Crystal record: NaLiBi2Se4 (P4mm)

NaLiBi2Se4 was derived from LiAsSe2 (Cc) by making a 1 + 1 superlattice of Li and Na (001) planes, then replacing As by Bi.

How was it computed?
Structure relaxed by PBEsol in the program VASP. Also run on that structure: the hybrid HSE06@PBE (GPAW) and mBJ (VASP). Relaxed separately: the machine-learned potential PET-OMat-S.

Computing times, on virtual CPUs of a shared Intel Xeon server
Method | k-points | One run
PBEsol (VASP) | 7×7×2 | not given
mBJ (VASP) | 7×7×2 | not given
HSE06@PBE (GPAW) | 4×4×1 | 59 s on 2 CPUs
PET-OMat-S | n/a | under 1 s on 1 CPU
One run is the wall time to compute the 8-atom cell from scratch, at fixed geometry with those k-points, plus any analysis of its bands, orbitals and charges, which differs between methods.

Spin-orbit coupling is left out of the properties listed below, though the crystal holds Bi.

Where are the atoms?
data_NaLiBi2Se4
_symmetry_space_group_name_H-M 'P4mm'
_symmetry_Int_Tables_number 99
_cell_length_a 4.131
_cell_length_b 4.131
_cell_length_c 11.943
_cell_angle_alpha 90
_cell_angle_beta 90
_cell_angle_gamma 90
loop_
_atom_site_label
_atom_site_fract_x
_atom_site_fract_y
_atom_site_fract_z
Na1 0.5 0.5 0.0005
Li1 0.5 0.5 0.5026
Bi1 0 0 0.2819
Bi2 0 0 0.7735
Se1 0.5 0.5 0.2536
Se2 0.5 0.5 0.7325
Se3 0 0 0.4997
Se4 0 0 0.9927

Na has 6 Se at 2.92 to 3.20 Å; Li has 6 Se at 2.75 to 2.97 Å; Bi has 6 Se at 2.60 to 3.45 Å.

What does the calculation predict?
Property | Method and value
Band gap (eV) | PBEsol gives 0.13, HSE06@PBE gives 0.46, mBJ gives 0.52
Formation energy (eV/atom) | PBEsol gives −0.648, PET-OMat-S gives −0.652
Volume per atom (Å³) | PBEsol gives 25.47, PET-OMat-S gives 27.08
Harmonic-mean electron mass (m_e) | mBJ gives 0.133
Harmonic-mean hole mass (m_e) | mBJ gives 0.12

The PBEsol gap is so narrow that the bands may be crossed or inverted.

What is known of its stability?
At 0 K, PET-OMat-S finds a vibration that is very soft or unstable.